Relaxed structures: AuInO2

One point defect at a time was put into AuInO2: In-on-Au antisite; Au interstitial. The perfect cell has 28 atoms. Its lattice was held, and the atoms relaxed.

A neutral In-on-Au antisite in AuInO2 (R-3m), 28-atom cell, relaxed in r2SCAN (VASP):
28
Lattice="4.9875 -0.9598 -6.1922 1.6625 -4.7992 6.1922 -3.325 -3.8394 -6.1922" pbc="T T T"
O 1.648 -4.782 -10.238
O 1.651 -6.743 -8.208
O -0.057 -3.802 -8.228
O 3.35 -3.785 -8.227
Au 1.65 -6.714 -6.178
Au -0.071 -3.81 -6.185
Au 3.338 -3.776 -6.184
O 1.652 -6.702 -4.145
O -0.027 -3.839 -4.14
O 3.323 -3.821 -4.139
In -0.008 -1.899 -3.187
In -0.024 -7.663 -3.144
In 3.304 -7.671 -3.071
In 1.653 -4.788 -3.113
In 4.982 -4.795 -3.126
In 3.322 -1.904 -3.054
In -1.678 -4.776 -3.013
O -0.002 -5.751 -2.055
O 3.313 -5.746 -2.062
O 1.652 -2.88 -2.079
Au -0.034 -5.758 -0.02
Au 3.334 -5.742 -0.025
Au 1.691 -2.92 -0.018
In 0.26 -0.468 -0.001
O -0.052 -5.764 2.012
O 3.355 -5.759 2.009
O 1.654 -2.831 2.039
O 1.646 -4.793 4.044

A neutral In-on-Au antisite in AuInO2 (R-3m), 28-atom cell, relaxed in PBEsol (VASP):
28
Lattice="4.9702 -0.9565 -6.1695 1.6567 -4.7825 6.1695 -3.3134 -3.826 -6.1695" pbc="T T T"
O 1.643 -4.766 -10.257
O 1.635 -6.697 -8.173
O -0.044 -3.79 -8.199
O 3.323 -3.771 -8.196
Au 1.615 -6.654 -6.159
Au -0.056 -3.788 -6.17
Au 3.318 -3.77 -6.168
O 1.632 -6.673 -4.143
O -0.033 -3.818 -4.139
O 3.318 -3.809 -4.139
In -0.011 -1.89 -3.163
In -0.027 -7.633 -3.104
In 3.291 -7.64 -3.09
In 1.645 -4.766 -3.112
In 4.963 -4.774 -3.083
In 3.306 -1.892 -3.068
In -1.674 -4.758 -3.008
O 1.655 -2.873 -2.064
O -0.001 -5.717 -2.033
O 3.289 -5.728 -2.046
Au -0.015 -5.699 -0.013
Au 3.278 -5.715 -0.024
Au 1.725 -2.973 -0.011
In 0.327 -0.569 0.002
O -0.042 -5.724 2.004
O 3.324 -5.726 1.997
O 1.649 -2.839 2.039
O 1.638 -4.78 4.092

A neutral Au interstitial in AuInO2 (R-3m), 28-atom cell, relaxed in r2SCAN (VASP):
{"group": "P-1", "cell": {"a": 8.009, "b": 8.009, "c": 8.009, "alpha": 66.63, "beta": 66.63, "gamma": 66.63}, "sites": [["Au", "2i", 0.0762, 0.1325, 0.7914], ["Au", "2i", 0.1753, 0.4938, 0.3319], ["Au", "2i", 0.3608, 0.7127, 0.9266], ["Au", "2i", 0.3889, 0.1627, 0.4461], ["In", "1c", 0, 0.5, 0], ["In", "2i", 0.1454, 0.788, 0.5724], ["In", "2i", 0.2861, 0.0739, 0.144], ["In", "2i", 0.4279, 0.355, 0.7126], ["O", "2i", 0.0355, 0.9725, 0.3212], ["O", "2i", 0.0918, 0.3316, 0.2451], ["O", "2i", 0.1816, 0.2492, 0.8991], ["O", "2i", 0.2514, 0.5996, 0.8197], ["O", "2i", 0.3194, 0.5487, 0.4635], ["O", "2i", 0.3836, 0.8879, 0.3838], ["O", "2i", 0.4682, 0.8242, 0.0365]]}

A neutral Au interstitial in AuInO2 (R-3m), 28-atom cell, relaxed in PBEsol (VASP):
{"group": "P-1", "cell": {"a": 7.98, "b": 7.98, "c": 7.98, "alpha": 66.64, "beta": 66.64, "gamma": 66.64}, "sites": [["Au", "2i", 0.0053, 0.3252, 0.1681], ["Au", "2i", 0.2126, 0.8606, 0.4275], ["Au", "2i", 0.3364, 0.1103, 0.0556], ["Au", "2i", 0.3667, 0.4241, 0.7093], ["In", "1g", 0, 0.5, 0.5], ["In", "2i", 0.1451, 0.0729, 0.7883], ["In", "2i", 0.2886, 0.6453, 0.0729], ["In", "2i", 0.4253, 0.2133, 0.3555], ["O", "2i", 0.0498, 0.8187, 0.9623], ["O", "2i", 0.1002, 0.7519, 0.3204], ["O", "2i", 0.1677, 0.4081, 0.2542], ["O", "2i", 0.2515, 0.319, 0.6013], ["O", "2i", 0.3236, 0.9671, 0.5375], ["O", "2i", 0.3893, 0.8849, 0.8859], ["O", "2i", 0.4713, 0.5363, 0.8206]]}
